Relaxed structures: Hf2Mo3Ge4

In Hf2Mo3Ge4, one Ge atom in 16 (next to 1 Ge, 3 Hf and 5 Mo) was replaced by Ga or As. All runs used one cell of 36 atoms, in which the atoms and the lattice relaxed.

Ga substituting for Ge (next to 1 Ge, 3 Hf and 5 Mo) in Hf2Mo3Ge4 (P21/c), 1 in 16, relaxed in r2SCAN:
36
Lattice="4.5513 0.0017 6.3139 -2.2755 6.8518 6.3122 -2.2701 -6.8429 6.3045" pbc="T T T"
Ge -0.826 -0.944 2.295
Ge -1.443 0.951 4.014
Mo 0.066 -1.068 4.732
Ge -1.955 -2.468 5.448
Ge 2.089 0.297 5.381
Hf -0.035 2.26 5.972
Mo -2.26 -6.822 6.32
Hf 2.31 -2.255 6.655
Ge 0.193 -0.29 7.245
Mo -1.073 -2.351 7.885
Mo 2.211 1.071 7.896
Mo -1.076 4.517 7.926
Ge 0.947 -3.72 8.53
Ge 0.941 3.137 8.531
Ge -3.098 -0.95 8.612
Hf -1.171 -5.687 9.123
Hf -1.186 1.169 9.118
Mo -3.404 3.429 9.466
Hf 1.179 -1.151 9.801
Hf 1.177 5.691 9.813
Ge -0.948 -3.123 10.396
Ge -0.931 3.723 10.417
Mo 1.082 -4.48 11.038
Mo -2.223 -1.068 11.049
Mo 1.076 2.327 11.022
Ge -0.205 0.294 11.683
Ga 2.58 4.367 11.771
Hf -2.32 2.275 12.281
Mo 2.276 0.011 12.625
Hf 0.048 -2.265 12.951
Ge 1.963 -4.363 13.474
Ge 1.976 2.516 13.453
Ge -2.066 -0.288 13.554
Mo -0.033 1.084 14.187
Mo 1.147 -3.428 15.757
Ge 0.824 0.953 16.633

Ga substituting for Ge (next to 1 Ge, 3 Hf and 5 Mo) in Hf2Mo3Ge4 (P21/c), 1 in 16, relaxed in PBEsol:
36
Lattice="4.5205 0.0021 6.2786 -2.2664 6.8142 6.2819 -2.2624 -6.8058 6.2744" pbc="T T T"
Ge -1.429 0.946 3.999
Mo 0.057 -1.069 4.71
Ge 2.074 0.289 5.356
Hf -0.031 2.254 5.946
Mo -2.252 -6.786 6.289
Hf 2.284 -2.25 6.617
Ge -2.569 -4.342 7.131
Ge -2.558 2.498 7.11
Ge 0.187 -0.282 7.205
Mo -1.078 -2.33 7.846
Mo 2.199 1.074 7.851
Mo -1.08 4.499 7.886
Ge 0.934 -3.696 8.49
Ge 0.93 3.124 8.491
Ge 3.69 -0.939 8.558
Hf -1.165 -5.66 9.082
Hf -1.18 1.157 9.078
Mo -3.392 3.41 9.42
Hf 1.159 -1.14 9.746
Hf 1.158 5.666 9.757
Ge -0.95 -3.11 10.342
Ge -0.933 3.698 10.362
Mo 1.072 -4.464 10.982
Mo -2.225 -1.07 10.995
Mo 1.066 2.307 10.965
Ge -0.212 0.286 11.626
Ge 2.564 -2.451 11.695
Ga 2.547 4.344 11.706
Hf -2.308 2.267 12.223
Mo 2.253 0.01 12.558
Hf 0.031 -2.258 12.884
Ge -2.064 -0.281 13.485
Mo -0.038 1.085 14.113
Ge 1.426 -0.944 14.845
Mo 1.128 -3.408 15.678
Ge 0.814 0.949 16.552

As substituting for Ge (next to 1 Ge, 3 Hf and 5 Mo) in Hf2Mo3Ge4 (P21/c), 1 in 16, relaxed in r2SCAN:
36
Lattice="4.5567 -0.005 6.3122 -2.2813 6.8336 6.3054 -2.2873 -6.8496 6.3206" pbc="T T T"
Mo 0.054 -1.076 4.727
Ge 2.075 0.281 5.383
As -1.931 4.403 5.432
Ge -1.973 -2.489 5.465
Hf -0.064 2.27 5.983
Mo -2.277 -0.019 6.31
Hf 2.341 -2.296 6.646
Ge 0.198 -0.306 7.238
Mo -1.079 -2.356 7.9
Mo 2.208 1.075 7.879
Mo -1.106 4.448 7.863
Ge 0.938 -3.714 8.54
Ge 0.935 3.121 8.541
Ge -3.11 -0.951 8.6
Ge 3.723 -0.95 8.609
Hf -1.193 -5.704 9.132
Hf -1.173 1.127 9.144
Mo 3.409 -3.432 9.479
Hf 1.182 -1.16 9.816
Hf 1.17 5.69 9.785
Ge -3.737 0.933 10.33
Ge 3.091 0.944 10.318
Ge -0.948 -3.149 10.411
Ge -0.954 3.7 10.394
Mo 1.065 -4.518 11.048
Mo -2.168 -1.057 11.013
Mo 1.095 2.392 11.083
Ge -0.171 0.306 11.702
Hf -2.321 2.242 12.29
Mo 2.265 6.816 12.599
Hf 0.023 -2.273 12.968
Ge 1.955 -4.381 13.488
Ge -2.113 -0.328 13.541
Ge 1.93 2.408 13.521
Mo -0.117 1.035 14.231
Mo 1.121 -3.417 15.791

As substituting for Ge (next to 1 Ge, 3 Hf and 5 Mo) in Hf2Mo3Ge4 (P21/c), 1 in 16, relaxed in PBEsol:
36
Lattice="4.522 -0.0049 6.2776 -2.2711 6.7981 6.2762 -2.2749 -6.8117 6.2896" pbc="T T T"
Mo 0.044 -1.076 4.706
Ge 2.056 0.279 5.354
As -1.934 4.375 5.405
Hf -0.061 2.26 5.955
Mo -2.267 -0.017 6.281
Hf 2.314 -2.282 6.606
Ge -2.582 -4.353 7.145
Ge 0.192 -0.301 7.201
Mo 2.196 1.073 7.84
Mo -1.105 4.433 7.82
Mo -1.085 -2.337 7.864
Ge 0.929 -3.686 8.497
Ge 0.924 3.108 8.499
Ge 3.689 -0.947 8.56
Hf -1.183 -5.676 9.088
Hf -1.163 1.12 9.1
Mo 3.381 -3.411 9.428
Hf 1.151 5.662 9.738
Hf 1.159 -1.148 9.764
Ge -3.708 0.932 10.286
Ge 3.07 0.939 10.27
Ge -0.956 3.679 10.337
Ge -0.949 -3.136 10.355
Mo 1.059 -4.496 10.987
Mo -2.175 -1.063 10.969
Mo 1.084 2.373 11.023
Ge -0.182 0.302 11.646
Ge 2.553 -2.478 11.711
Hf -2.307 2.239 12.236
Mo 2.24 6.78 12.535
Hf 0.01 -2.264 12.897
Ge -2.106 -0.318 13.476
Ge 1.918 2.399 13.454
Mo -0.117 1.041 14.158
Ge 1.419 -0.95 14.834
Mo 1.104 -3.4 15.712
